Crystal record: Co2Cu2NiAg (Cm)

This crystal was built from Co4NiAg (Amm2; itself made from Co by substitution) by making a 2 + 2 superlattice of Co and Cu (100) planes (on the ordered crystal's own axes).

How was it computed?
Structure relaxed by PBEsol in the program VASP. Relaxed separately: the machine-learned potential PET-OMat-S.

Computing times, on virtual CPUs of a shared Intel Xeon server
Method | k-points | One run
PBEsol (VASP) | 8×8×4 | 3.6 min on 12 CPUs
PET-OMat-S | n/a | under 1 s on 1 CPU
One run is the wall time to compute the 12-atom cell from scratch, at fixed geometry with those k-points, plus any analysis of its bands, orbitals and charges, which differs between methods.

The density of states is a broadened average over interpolated bands, and can be 20% or more from the value at the Fermi level itself. The spins were started parallel, and another order may lie lower.

Where are the atoms?
The crystal is monoclinic (Cm). Its primitive cell in POSCAR format:
Co2Cu2NiAg
1.0
1.1699 -3.4051 0
-5.6696 -0.0444 -0.0132
-0.0172 -0.0059 -7.3005
Cu Co Ni Ag
4 4 2 2
Direct
0.006 0.012 0.004
0.161 0.322 0.7481
0.8363 0.6727 0.7497
0.6601 0.3202 0.0026
0.0103 0.0207 0.4917
0.1634 0.3268 0.2601
0.8277 0.6554 0.2577
0.6554 0.3107 0.485
0.5085 0.017 0.7435
0.5027 0.0053 0.2533
0.3342 0.6685 0.0002
0.3344 0.6687 0.5042

What is known of its stability?
At 0 K, PET-OMat-S finds no imaginary vibration in a supercell of 48 atoms. In PBEsol it is unstable against its elements.

What does the calculation predict?
Property | PBEsol | PET-OMat-S
Formation energy (eV/atom) | 0.184 | 0.179
Spin moment per atom (μB) | 0.60 | n/a
Volume per atom (Å³) | 11.78 | 12.33
Bulk modulus (GPa) | n/a | 150
Density of states within 0.4 eV of E_F (states/eV per atom) | 0.89 | n/a

It has no band gap in PBEsol, and the states at the Fermi level are mainly Co d and Ni d.